Relaxed structures: CaRu4Ge6

Films of CaRu4Ge6 were cut with (001) or (100) faces. Each has the bulk's composition, and bare surfaces. Indices refer to the conventional cell of the ordered crystal (I-42m). The in-plane lattice was held at the bulk's, and all atoms relaxed.

The (001) surface of CaRu4Ge6 (I-42m), 9.1 Å film, relaxed in PBEsol (Quantum ESPRESSO):
22
Lattice="6.4519 0 0 0 6.4519 0 0 0 21.2358" pbc="T T F"
Ge 0.96 0.96 6.562
Ge 5.492 5.492 6.562
Ru 5.17 1.282 7.647
Ru 1.282 5.17 7.647
Ge 3.226 0 8.357
Ge 0 3.226 8.357
Ca 3.226 3.226 8.605
Ru 1.033 1.033 9.112
Ru 5.419 5.419 9.112
Ge 5.224 1.228 10.149
Ge 1.228 5.224 10.149
Ge 1.998 1.998 11.087
Ge 4.454 4.454 11.087
Ru 4.259 2.193 12.124
Ru 2.193 4.259 12.124
Ca 0 0 12.631
Ge 3.226 0 12.879
Ge 0 3.226 12.879
Ru 1.944 1.944 13.589
Ru 4.508 4.508 13.589
Ge 4.186 2.266 14.674
Ge 2.266 4.186 14.674

The (100) surface of CaRu4Ge6 (I-42m), 9.7 Å film, relaxed in PBEsol (Quantum ESPRESSO):
33
Lattice="6.4519 0 0 0 9.114 0 0 0 21.7807" pbc="T T F"
Ge 4.555 1.547 6.365
Ge 1.897 7.567 6.365
Ru 2.183 0.884 6.667
Ru 4.269 8.231 6.667
Ge 0 0 7.617
Ge 0 4.557 7.729
Ca 3.226 4.557 7.747
Ru 4.311 0.786 8.719
Ru 2.141 8.328 8.719
Ge 2.062 1.776 8.942
Ge 4.39 7.338 8.942
Ge 5.289 2.734 9.671
Ge 1.163 6.38 9.671
Ru 1.098 3.763 9.809
Ru 5.354 5.351 9.809
Ca 0 0 10.89
Ge 3.226 0 10.89
Ge 3.226 4.557 10.89
Ru 5.354 3.763 11.972
Ru 1.098 5.351 11.972
Ge 1.163 2.734 12.11
Ge 5.289 6.38 12.11
Ge 4.39 1.776 12.839
Ge 2.062 7.338 12.839
Ru 2.141 0.786 13.062
Ru 4.311 8.328 13.062
Ca 3.226 4.557 14.034
Ge 0 4.557 14.052
Ge 0 0 14.163
Ru 4.269 0.884 15.114
Ru 2.183 8.231 15.114
Ge 1.897 1.547 15.416
Ge 4.555 7.567 15.416
